YHfPt4Ga2 (P-6m2)

The starting structure is a calculated one from the Open Quantum Materials Database.

Structure relaxed by r2SCAN in our DFT code. Relaxed separately: PBEsol (our DFT code) and the machine-learned potential PET-OMat-S.

Computing times, on virtual CPUs of a shared AMD EPYC server
Method | k-points | One run
r2SCAN (our DFT code) | 11×11×5 | 90 s on 1 CPU
PBEsol (our DFT code) | 11×11×5 | 69 s on 1 CPU
MS2 (VASP) | 11×11×5 | not given
HSE06 (our DFT code) | 9×9×4 | 2.2 min on 8 CPUs
sX-LDA (VASP) | 10×10×4 | not given
PET-OMat-S | n/a | under 1 s on 1 CPU
One run is the wall time to compute the 8-atom cell from scratch, at fixed geometry with those k-points, plus any analysis of its bands, orbitals and charges, which differs between methods. sX-LDA (VASP) takes its exact exchange from every second k-point along each axis.

The resistivity is only the part that phonons cause in a perfect, ordered crystal, by the Boltzmann equation with harmonic phonons and no thermal expansion. In tests, half of 74 compounds measured 1.1 to 2 times r2SCAN's value, or 1.2 to 2.1 times PBEsol's, in part from their defects. A quarter measured more, carbides often several times as much, and a few about a third less than was computed. Spin-orbit coupling is left out, and can matter with Hf or Pt: in tests with Ta, W, Re, Ir and Pt, leaving it out put the resistivity 4 to 36% low. The mean over directions is the inverse of the mean conductivity, and is near a polycrystal's value.

The crystal is hexagonal (P-6m2). Its primitive cell in extended XYZ format, in Å:
8
Lattice="4.3032 0 0 -2.1516 3.7267 0 0 0 8.9146" pbc="T T T"
Ga 2.152 1.242 2.221
Ga 2.152 1.242 6.693
Y 0 0 0
Hf 0 2.484 4.457
Pt 0 0 3.093
Pt 0 0 5.822
Pt 0 2.484 1.579
Pt 0 2.484 7.335

At 0 K, r2SCAN finds no imaginary vibration in a supercell of 256 atoms.

Property | r2SCAN | PBEsol | PET-OMat-S
Formation energy (eV/atom) | −1.100 | −1.017 | −1.010
Volume per atom (Å³) | 17.87 | 17.55 | 18.20
Resistivity from phonons at 300 K (mean over directions), in μΩ cm | 22.4 | 23.5 | n/a
Bulk modulus (GPa) | n/a | 166 | 147

It has no band gap in r2SCAN. It has none in HSE06 or sX-LDA either.